Relaxed structures: Sr3NBi

In Sr3NBi, a fraction x of the Bi atoms was replaced by Sb. Every composition used one cell of 10 atoms with 2 of these sites, and the atoms and the lattice relaxed.

Sr3NBi (Pm-3m), relaxed in SCAN (VASP):
{"group": "Pm-3m", "cell": {"a": 5.225}, "sites": [["Bi", "1a", 0, 0, 0], ["N", "1b", 0.5, 0.5, 0.5], ["Sr", "3c", 0, 0.5, 0.5]]}

Sr6N2BiSb (Fm-3m), relaxed in r2SCAN (VASP):
{"group": "Fm-3m", "cell": {"a": 10.424}, "sites": [["Bi", "4b", 0, 0, 0.5], ["N", "8c", 0.25, 0.25, 0.25], ["Sb", "4a", 0, 0, 0], ["Sr", "24d", 0, 0.25, 0.25]]}

Sr6N2BiSb (Fm-3m), relaxed in SCAN (VASP):
{"group": "Fm-3m", "cell": {"a": 10.412}, "sites": [["Bi", "4b", 0, 0, 0.5], ["N", "8c", 0.25, 0.25, 0.25], ["Sb", "4a", 0, 0, 0], ["Sr", "24d", 0, 0.25, 0.25]]}
